Relaxed structures: GeSb2Se4

In GeSb2Se4, one Se atom in 16 (next to 3 Sb) was replaced by S, Cl or As. All runs used one cell of 28 atoms, in which the atoms and the lattice relaxed.

S substituting for Se (next to 3 Sb) in GeSb2Se4 (R3m), 1 in 16, relaxed in rev-vdW-DF2 (VASP):
{"group": "R3m", "cell": {"a": 8.024, "c": 38.904}, "sites": [["Ge", "3a", 0, 0, 0.0678], ["Ge", "9b", 0.167, 0.334, 0.4012], ["S", "3a", 0, 0, 0.6313], ["Sb", "3a", 0, 0, 0.4983], ["Sb", "3a", 0, 0, 0.9298], ["Sb", "9b", 0.1669, 0.3339, 0.8312], ["Sb", "9b", 0.1684, 0.3369, 0.2622], ["Se", "3a", 0, 0, 0.2129], ["Se", "3a", 0, 0, 0.368], ["Se", "3a", 0, 0, 0.7898], ["Se", "9b", 0, 0.5, 0.2123], ["Se", "9b", 0.0003, 0.5001, 0.7898], ["Se", "9b", 0.0004, 0.5002, 0.6362], ["Se", "9b", 0.0015, 0.5008, 0.3678]]}

Cl substituting for Se (next to 3 Sb) in GeSb2Se4 (R3m), 1 in 16, relaxed in rev-vdW-DF2 (VASP):
{"group": "R3m", "cell": {"a": 8.025, "c": 39.391}, "sites": [["Cl", "3a", 0, 0, 0.8639], ["Ge", "3a", 0, 0, 0.4308], ["Ge", "9b", 0.1673, 0.3346, 0.7655], ["Sb", "3a", 0, 0, 0.001], ["Sb", "3a", 0, 0, 0.5716], ["Sb", "9b", 0.0003, 0.5001, 0.0036], ["Sb", "9b", 0.17, 0.34, 0.9057], ["Se", "3a", 0, 0, 0.1318], ["Se", "3a", 0, 0, 0.2824], ["Se", "3a", 0, 0, 0.7102], ["Se", "9b", 0.0016, 0.5008, 0.8652], ["Se", "9b", 0.0021, 0.501, 0.1308], ["Se", "9b", 0.0022, 0.5011, 0.2883], ["Se", "9b", 0.0034, 0.5017, 0.7103]]}

As substituting for Se (next to 3 Sb) in GeSb2Se4 (R3m), 1 in 16, relaxed in rev-vdW-DF2 (VASP):
{"group": "R3m", "cell": {"a": 7.999, "c": 38.815}, "sites": [["As", "3a", 0, 0, 0.6396], ["Ge", "3a", 0, 0, 0.0668], ["Ge", "9b", 0.1674, 0.3348, 0.4016], ["Sb", "3a", 0, 0, 0.4949], ["Sb", "3a", 0, 0, 0.9274], ["Sb", "9b", 0.1671, 0.3343, 0.8319], ["Sb", "9b", 0.1707, 0.3414, 0.2653], ["Se", "3a", 0, 0, 0.2091], ["Se", "3a", 0, 0, 0.368], ["Se", "3a", 0, 0, 0.7882], ["Se", "9b", 0.0007, 0.5004, 0.3671], ["Se", "9b", 0.001, 0.5005, 0.2115], ["Se", "9b", 0.001, 0.5005, 0.788], ["Se", "9b", 0.0028, 0.5014, 0.6368]]}
